Crystal record: Al5N3O3 (Pmm2)

The starting structure is a calculated one from the Alexandria database (agm005686946).

Structure relaxed by r2SCAN in our DFT code. Relaxed separately: the hybrid HSE06 (our DFT code), PBEsol (our DFT code) and the machine-learned potential SevenNet-0.

Computing times, on virtual CPUs of a shared AMD EPYC server
Method | k-points | One run
r2SCAN (our DFT code) | 8×3×6 | 43 s on 1 CPU
r2SCAN (VASP) | 8×3×6 | not given
PBEsol (our DFT code) | 8×3×6 | 21 s on 1 CPU
SCAN (VASP) | 8×3×6 | not given
HSE06 (our DFT code) | 8×3×6 | 52 s on 2 CPUs
LC-ωPBE (our DFT code) | 5×2×4 | 74 s on 1 CPU
SevenNet-0 | n/a | under 1 s on 1 CPU
One run is the wall time to compute the 11-atom cell from scratch, at fixed geometry with those k-points, plus any analysis of its bands, orbitals and charges, which differs between methods. Semilocal runs correct the energies, forces and stresses of LC-ωPBE (our DFT code) for a coarse k-mesh, and a single run's time leaves them out.

The crystal is orthorhombic, Pmm2 (No. 25), with a = 3.058 Å, b = 9.285 Å, c = 4.369 Å. Its sites are N 1c (1/2, 0, 0.253), 2g (0, 0.170, 0.750); O 1b (0, 1/2, 0.845), 2h (1/2, 0.308, 0.229); Al 1a (0, 0, 0.000), 2g (0, 0.335, 0.010), 2h (1/2, 0.165, 0.504).

Property | r2SCAN | HSE06 | PBEsol | SevenNet-0
Band gap (eV) | 4.16 | 5.04 | 3.33 | n/a
Formation energy (eV/atom) | −2.279 | −2.147 | −2.084 | −2.088
Volume per atom (Å³) | 11.28 | 11.29 | 11.35 | 11.68
Bulk modulus (GPa) | n/a | 135 | 125 | 126
Harmonic-mean electron mass (m_e) | n/a | 0.522 | n/a | n/a
Shear modulus (GPa) | n/a | 71 | 62 | 58
Debye temperature from elasticity (K) | n/a | 717 | 672 | 652
Highest TO phonon at Γ (cm⁻¹) | 1026 | 1034 | 998 | 980

In r2SCAN the valence edge is mainly O p; the conduction edge is mainly Al p. LC-ωPBE typically makes a semiconductor's gap 4.5 eV too wide. The hybrid LC-ωPBE in our DFT code disagrees on the band gap, giving 10.53 eV.

At 0 K, r2SCAN finds no imaginary vibration at the zone centre.